Computed properties of BaSrCd2 (R3m)

This crystal was built from BaSrZn2 (R3m) by replacing Zn by Cd.

We optimised the atoms and lattice with plane-wave r2SCAN, keeping the symmetry. For comparison we relaxed it with the hybrid HSE06, PBEsol and the machine-learned potential MACE-MPA-0.

Computing times, on virtual CPUs of a shared AMD EPYC server
Method | k-points | One run
r2SCAN | 10×10×10 | 1.7 min on 1 CPU
PBEsol | 10×10×10 | 68 s on 1 CPU
r2SCAN+SOC | 10×10×10 | 2.4 min on 2 CPUs
HSEsol | 8×8×8 | 61 s on 8 CPUs
HSE06 | 8×8×8 | 60 s on 8 CPUs
MACE-MPA-0 | n/a | under 1 s on 1 CPU
One run is the wall time to compute the 4-atom cell from scratch, at fixed geometry with those k-points, plus any analysis of its bands, orbitals and charges, which differs between methods.

The Fermi velocity is from interpolated bands, which at times puts it 10 to 20% too low. HSE06 tends to make a metal's bands too wide and its moments too large, so a GGA is often nearer to measurement. The density of states is a broadened average over interpolated bands, and can be 20% or more from the value at the Fermi level itself.

Property | r2SCAN | HSE06 | PBEsol | MACE-MPA-0
Formation energy (eV/atom) | −0.267 | −0.243 | −0.227 | −0.240
Volume per atom (Å³) | 42.57 | 43.36 | 39.88 | 42.96
Bulk modulus (GPa) | 15 | n/a | 15 | 15
Density of states at E_F (states/eV per atom) | 0.83 | 0.72 | 0.88 | n/a
Shear modulus (GPa) | 8 | n/a | 8 | 8
Debye temperature from elasticity (K) | 130 | n/a | 131 | 131
Highest phonon at Γ (cm⁻¹) | n/a | n/a | 132 | 114
Mean Fermi velocity (10⁵ m/s) | 3.5 | 4.1 | 3.1 | n/a

It has no band gap in r2SCAN. It has none in HSEsol or HSE06 either.

At 0 K, PBEsol finds no imaginary vibration at the zone centre.

The crystal is trigonal (R3m). Its primitive cell in POSCAR format:
BaSrCd2
1.0
-2.515 4.3561 0
2.515 4.3561 0
2.515 -1.452 -7.7709
Cd Sr Ba
2 1 1
Direct
0.849 0.5755 0.2736
0.5163 0.2419 0.2744
0.345 0.8275 0.5175
0.9957 0.0022 0.9935